Relaxed structures: W2Nb2C3

One point defect at a time was put into W2Nb2C3: C vacancy (next to 4 Nb and 2 W); O interstitial. The perfect cell has 35 atoms. Its lattice was held, and the atoms relaxed.

A neutral C vacancy (next to 4 Nb and 2 W) in W2Nb2C3 (I4/mmm), 35-atom cell, relaxed in PBEsol (VASP):
{"group": "I4/m", "cell": {"a": 9.707, "c": 8.75}, "sites": [["C", "4d", 0, 0.5, 0.25], ["C", "8h", 0.1082, 0.3021, 0.5], ["C", "16i", 0.0984, 0.7991, 0.2487], ["Nb", "4c", 0, 0.5, 0], ["Nb", "8h", 0.0905, 0.8068, 0], ["Nb", "8h", 0.0965, 0.8004, 0.5], ["W", "4e", 0, 0, 0.254], ["W", "16i", 0.1022, 0.2973, 0.2643]]}

A neutral O interstitial in W2Nb2C3 (I4/mmm), 35-atom cell, relaxed in PBEsol (VASP):
{"group": "I4/m", "cell": {"a": 9.707, "c": 8.75}, "sites": [["C", "2b", 0, 0, 0.5], ["C", "4d", 0, 0.5, 0.25], ["C", "8h", 0.0991, 0.2992, 0], ["C", "16i", 0.0983, 0.8007, 0.2492], ["Nb", "4c", 0, 0.5, 0], ["Nb", "8h", 0.101, 0.7972, 0.5], ["Nb", "8h", 0.1079, 0.7853, 0], ["O", "2a", 0, 0, 0], ["W", "4e", 0, 0, 0.2752], ["W", "16i", 0.1005, 0.2987, 0.24]]}
